Relaxed structures: WMoSSe3

In WMoSSe3, every W atom was replaced by Ti, Nb or Re. Each began in the structure of WMoSSe3, and the atoms and the lattice relaxed within its symmetry.

TiMoSSe3 (P3m1), relaxed in PBE+D3(BJ) (GPAW):
{"group": "P3m1", "cell": {"a": 3.324, "c": 12.288}, "sites": [["Mo", "1a", 0, 0, 0.7471], ["S", "1a", 0, 0, 0.3773], ["Se", "1a", 0, 0, 0.1218], ["Se", "1c", "2/3", "1/3", 0.6124], ["Se", "1c", "2/3", "1/3", 0.8816], ["Ti", "1c", "2/3", "1/3", 0.2599]]}

TiMoSSe3 (P3m1), held on the lattice of WMoSSe3, relaxed in PBE+D3(BJ) (GPAW):
{"group": "P3m1", "cell": {"a": 3.243, "c": 12.595}, "sites": [["Mo", "1a", 0, 0, 0.7465], ["S", "1a", 0, 0, 0.377], ["Se", "1a", 0, 0, 0.1233], ["Se", "1c", "2/3", "1/3", 0.6126], ["Se", "1c", "2/3", "1/3", 0.8805], ["Ti", "1c", "2/3", "1/3", 0.2601]]}
